Relaxed structures: TaRu3B

One point defect at a time was put into TaRu3B: Ru-on-B antisite; Ru interstitial; Ta interstitial. The perfect cell has 40 atoms. Its lattice was held, and the atoms relaxed.

A neutral Ru-on-B antisite in TaRu3B (Pm-3m), 40-atom cell, relaxed in r2SCAN:
{"group": "R3m", "cell": {"a": 11.433, "c": 14.003}, "sites": [["B", "3a", 0, 0, 0.7425], ["B", "9b", 0.0006, 0.5003, 0.2422], ["B", "9b", 0.0156, 0.5078, 0.7508], ["Ru", "3a", 0, 0, 0.3857], ["Ru", "9b", 0.0801, 0.1602, 0.1696], ["Ru", "9b", 0.0906, 0.1813, 0.6728], ["Ru", "9b", 0.1636, 0.0818, 0.8307], ["Ru", "9b", 0.2023, 0.1011, 0.3131], ["Ru", "18c", 0.0843, 0.4175, 0.16], ["Ru", "18c", 0.0898, 0.419, 0.6627], ["Ta", "3a", 0, 0, 0.5519], ["Ta", "3a", 0, 0, 0.9966], ["Ta", "9b", 0.0008, 0.5004, 0.4923], ["Ta", "9b", 0.0098, 0.5049, 0.9955]]}

A neutral Ru-on-B antisite in TaRu3B (Pm-3m), 40-atom cell, relaxed in PBEsol:
{"group": "R3m", "cell": {"a": 11.388, "c": 13.947}, "sites": [["B", "3a", 0, 0, 0.7394], ["B", "9b", 0.0149, 0.5075, 0.7509], ["B", "9b", 0.167, 0.3341, 0.575], ["Ru", "3a", 0, 0, 0.3894], ["Ru", "9b", 0.0796, 0.1591, 0.1695], ["Ru", "9b", 0.0923, 0.1847, 0.6739], ["Ru", "9b", 0.1629, 0.0814, 0.8297], ["Ru", "9b", 0.2006, 0.1003, 0.3128], ["Ru", "18c", 0.0846, 0.4177, 0.1602], ["Ru", "18c", 0.0893, 0.4196, 0.6621], ["Ta", "3a", 0, 0, 0.5553], ["Ta", "3a", 0, 0, 0.9968], ["Ta", "9b", 0.001, 0.5005, 0.4928], ["Ta", "9b", 0.0088, 0.5044, 0.9952]]}

A neutral Ru interstitial in TaRu3B (Pm-3m), 40-atom cell, relaxed in r2SCAN:
41
Lattice="8.0844 0 0 0 8.0844 0 0 0 8.0844" pbc="T T T"
Ru 2.061 2.048 0.041
Ru 6.056 2.043 0.031
Ta 4.087 4.042 0.003
Ru 2.061 6.036 0.041
Ru 6.056 6.042 0.031
Ta 0.019 4.042 0.139
Ta 3.985 0 0.212
Ta 0.183 0 0.291
Ru 2.069 0 2.07
Ru 6.133 0 2.07
Ru 0.03 2.015 2.07
B 2.063 2.047 2.07
Ru 4.077 2.01 2.07
B 6.09 2.025 2.07
Ru 2.032 4.042 2.07
Ru 6.097 4.042 2.07
B 2.063 6.037 2.07
Ru 0.03 6.07 2.07
Ru 4.077 6.075 2.07
B 6.09 6.059 2.07
Ta 0.183 0 3.85
Ta 3.985 0 3.928
Ta 0.019 4.042 4.002
Ru 2.061 2.048 4.1
Ru 6.056 2.043 4.11
Ta 4.087 4.042 4.138
Ru 2.061 6.036 4.1
Ru 6.056 6.042 4.11
Ru 2.389 0 6.113
Ru 5.228 0 6.113
Ru 7.57 0 6.113
B 6.155 1.871 6.113
B 1.948 1.956 6.113
Ru 4.03 2.229 6.113
Ru 0.015 2.488 6.113
Ru 2.156 4.042 6.113
Ru 5.93 4.042 6.113
Ru 0.015 5.597 6.113
Ru 4.03 5.856 6.113
B 1.948 6.128 6.113
B 6.155 6.213 6.113

A neutral Ru interstitial in TaRu3B (Pm-3m), 40-atom cell, relaxed in PBEsol:
41
Lattice="8.0525 0 0 0 8.0525 0 0 0 8.0525" pbc="T T T"
Ru 2.053 2.042 0.041
Ru 6.037 2.031 0.032
Ta 4.069 4.026 0.012
Ru 2.053 6.01 0.041
Ru 6.037 6.022 0.032
Ta 0.02 4.026 0.135
Ta 3.968 0 0.214
Ta 0.177 0 0.295
Ru 2.062 0 2.062
Ru 6.107 0 2.062
Ru 0.03 2.01 2.062
B 2.053 2.037 2.062
Ru 4.061 2.005 2.062
B 6.067 2.017 2.062
Ru 2.026 4.026 2.062
Ru 6.072 4.026 2.062
Ru 0.03 6.042 2.062
B 2.053 6.016 2.062
Ru 4.061 6.048 2.062
B 6.067 6.036 2.062
Ta 0.177 0 3.829
Ta 3.968 0 3.911
Ta 0.02 4.026 3.989
Ru 2.053 2.042 4.083
Ru 6.037 2.031 4.093
Ta 4.069 4.026 4.112
Ru 2.053 6.01 4.083
Ru 6.037 6.022 4.093
Ru 2.363 0 6.088
Ru 5.196 0 6.088
Ru 7.532 0 6.088
B 6.128 1.863 6.088
B 1.95 1.955 6.088
Ru 4.016 2.218 6.088
Ru 0.018 2.466 6.088
Ru 2.141 4.026 6.088
Ru 5.918 4.026 6.088
Ru 0.018 5.587 6.088
Ru 4.016 5.834 6.088
B 1.95 6.097 6.088
B 6.128 6.19 6.088

A neutral Ta interstitial in TaRu3B (Pm-3m), 40-atom cell, relaxed in r2SCAN:
{"group": "P4mm", "cell": {"a": 8.084, "c": 8.084}, "sites": [["B", "4d", 0.2368, 0.2368, 0.2479], ["B", "4d", 0.2518, 0.2518, 0.7483], ["Ru", "4d", 0.243, 0.243, 0.4964], ["Ru", "4d", 0.2576, 0.2576, 0.0008], ["Ru", "4e", 0, 0.2601, 0.7598], ["Ru", "4e", 0, 0.3133, 0.2371], ["Ru", "4f", 0.2489, 0.5, 0.7436], ["Ru", "4f", 0.2705, 0.5, 0.2555], ["Ta", "1a", 0, 0, 0.2894], ["Ta", "1a", 0, 0, 0.593], ["Ta", "1a", 0, 0, 0.9761], ["Ta", "1b", 0.5, 0.5, 0.0067], ["Ta", "1b", 0.5, 0.5, 0.493], ["Ta", "2c", 0, 0.5, 0.5081], ["Ta", "2c", 0, 0.5, 0.9827]]}

A neutral Ta interstitial in TaRu3B (Pm-3m), 40-atom cell, relaxed in PBEsol:
{"group": "P4mm", "cell": {"a": 8.052, "c": 8.052}, "sites": [["B", "4d", 0.238, 0.238, 0.2477], ["B", "4d", 0.2514, 0.2514, 0.748], ["Ru", "4d", 0.2436, 0.2436, 0.4963], ["Ru", "4d", 0.2571, 0.2571, 0.0003], ["Ru", "4e", 0, 0.2622, 0.7596], ["Ru", "4e", 0, 0.3117, 0.237], ["Ru", "4f", 0.2495, 0.5, 0.7442], ["Ru", "4f", 0.2695, 0.5, 0.2549], ["Ta", "1a", 0, 0, 0.2913], ["Ta", "1a", 0, 0, 0.5951], ["Ta", "1a", 0, 0, 0.9772], ["Ta", "1b", 0.5, 0.5, 0.0049], ["Ta", "1b", 0.5, 0.5, 0.494], ["Ta", "2c", 0, 0.5, 0.5077], ["Ta", "2c", 0, 0.5, 0.9833]]}
